Relaxed structures: TaSnSe4

Sheets with different numbers of (100) layers were taken from layered TaSnSe4, stacked as in the bulk. Indices refer to the conventional cell of the ordered crystal (C2/m). On the hexagonal axes of the simpler crystal in which Sn and Ta aren't told apart, (100) is of the type {0001}. Each sheet stands free in vacuum, and its atoms and in-plane lattice relaxed.

A sheet of TaSnSe4 (C2/m), 1 layer, relaxed in r2SCAN+D3(BJ):
6
Lattice="6.7393 0 0 0 3.6648 0 0 0 16.1562" pbc="T T F"
Se 4.423 0 6.548
Se 1.294 1.832 6.536
Sn 0 0 8.078
Ta 3.37 1.832 8.078
Se 2.316 0 9.608
Se 5.445 1.832 9.621

A sheet of TaSnSe4 (C2/m), 1 layer, relaxed in rVV10:
6
Lattice="6.8978 0 0 0 3.7331 0 0 0 16.1562" pbc="T T F"
Se 4.501 0 6.525
Se 1.368 1.867 6.498
Sn 0 0 8.078
Ta 3.449 1.867 8.078
Se 2.397 0 9.632
Se 5.53 1.867 9.658

A sheet of TaSnSe4 (C2/m), 2 layers, relaxed in r2SCAN+D3(BJ):
12
Lattice="6.7467 0 0 0 3.6664 0 0 0 22.1156" pbc="T T F"
Se 4.386 0 6.511
Se 1.339 1.833 6.469
Sn 6.737 0 7.918
Ta 3.396 1.833 8.12
Se 2.288 0 9.565
Se 5.484 1.833 9.55
Se 4.607 0 12.565
Se 1.056 1.833 12.551
Ta 6.695 0 13.996
Sn 3.354 1.833 14.198
Se 2.005 0 15.647
Se 5.705 1.833 15.604

A sheet of TaSnSe4 (C2/m), 2 layers, relaxed in rVV10:
12
Lattice="6.9177 0 0 0 3.7394 0 0 0 22.1156" pbc="T T F"
Se 1.438 1.87 6.444
Se 4.433 0 6.527
Sn 6.901 0 7.843
Ta 3.496 1.87 8.215
Se 2.343 0 9.621
Se 5.599 1.87 9.606
Se 4.748 0 12.51
Se 1.086 1.87 12.494
Ta 6.851 0 13.901
Sn 3.446 1.87 14.272
Se 5.914 1.87 15.588
Se 1.991 0 15.671

A sheet of TaSnSe4 (C2/m), 3 layers, relaxed in r2SCAN+D3(BJ):
18
Lattice="6.7498 0 0 0 3.6672 0 0 0 28.0749" pbc="T T F"
Se 1.337 1.834 6.419
Se 4.372 0 6.467
Sn 6.729 0 7.855
Ta 3.391 1.834 8.086
Se 2.275 0 9.52
Se 5.483 1.834 9.497
Se 4.649 0 12.497
Se 1.021 1.834 12.513
Ta 6.721 0 14.037
Sn 3.346 1.834 14.037
Se 2.043 0 15.578
Se 5.671 1.834 15.562
Se 4.417 0 18.555
Se 1.208 1.834 18.578
Ta 3.301 1.834 19.989
Sn 6.712 0 20.22
Se 2.32 0 21.608
Se 5.355 1.834 21.656

A sheet of TaSnSe4 (C2/m), 3 layers, relaxed in rVV10:
18
Lattice="6.9229 0 0 0 3.74 0 0 0 28.0749" pbc="T T F"
Se 1.446 1.87 6.431
Se 4.427 0 6.516
Sn 6.898 0 7.813
Ta 3.495 1.87 8.217
Se 2.343 0 9.615
Se 5.612 1.87 9.583
Se 4.812 0 12.456
Se 1.02 1.87 12.488
Ta 6.893 0 14.037
Sn 3.432 1.87 14.037
Se 2.051 0 15.619
Se 5.843 1.87 15.587
Se 4.521 0 18.46
Se 1.252 1.87 18.492
Ta 3.368 1.87 19.858
Sn 6.888 0 20.262
Se 2.436 0 21.559
Se 5.417 1.87 21.644
